Relaxed structures: HfZrSiGeO8

Biaxial strain was applied to HfZrSiGeO8 in the (001) plane. Positive strain is tensile. Indices refer to the conventional cell of the ordered crystal (I-4m2). The atoms and the rest of the lattice relaxed, so that the only stress is the imposed one.

HfZrSiGeO8 (I-4m2), +1.2% biaxial strain in the (001) plane, relaxed in PBE (Quantum ESPRESSO):
{"group": "I-4m2", "cell": {"a": 6.795, "c": 6.118}, "sites": [["Ge", "2c", 0, 0.5, 0.25], ["Hf", "2a", 0, 0, 0], ["O", "8i", 0, 0.1808, 0.6801], ["O", "8i", 0, 0.3114, 0.0529], ["Si", "2b", 0, 0, 0.5], ["Zr", "2d", 0, 0.5, 0.75]]}

HfZrSiGeO8 (I-4m2), +2.4% biaxial strain in the (001) plane, relaxed in PBE (Quantum ESPRESSO):
{"group": "I-4m2", "cell": {"a": 6.875, "c": 6.078}, "sites": [["Ge", "2c", 0, 0.5, 0.25], ["Hf", "2a", 0, 0, 0], ["O", "8i", 0, 0.1793, 0.681], ["O", "8i", 0, 0.3124, 0.052], ["Si", "2b", 0, 0, 0.5], ["Zr", "2d", 0, 0.5, 0.75]]}

HfZrSiGeO8 (I-4m2), +3.6% biaxial strain in the (001) plane, relaxed in PBE (Quantum ESPRESSO):
{"group": "I-4m2", "cell": {"a": 6.956, "c": 6.04}, "sites": [["Ge", "2c", 0, 0.5, 0.25], ["Hf", "2a", 0, 0, 0], ["O", "8i", 0, 0.1778, 0.682], ["O", "8i", 0, 0.3135, 0.051], ["Si", "2b", 0, 0, 0.5], ["Zr", "2d", 0, 0.5, 0.75]]}

HfZrSiGeO8 (I-4m2), +3.6% biaxial strain in the (001) plane, other dimensions held, relaxed in PBE (Quantum ESPRESSO):
{"group": "I-4m2", "cell": {"a": 6.956, "c": 6.164}, "sites": [["Ge", "2c", 0, 0.5, 0.25], ["Hf", "2a", 0, 0, 0], ["O", "8i", 0, 0.1774, 0.6817], ["O", "8i", 0, 0.3141, 0.0511], ["Si", "2b", 0, 0, 0.5], ["Zr", "2d", 0, 0.5, 0.75]]}
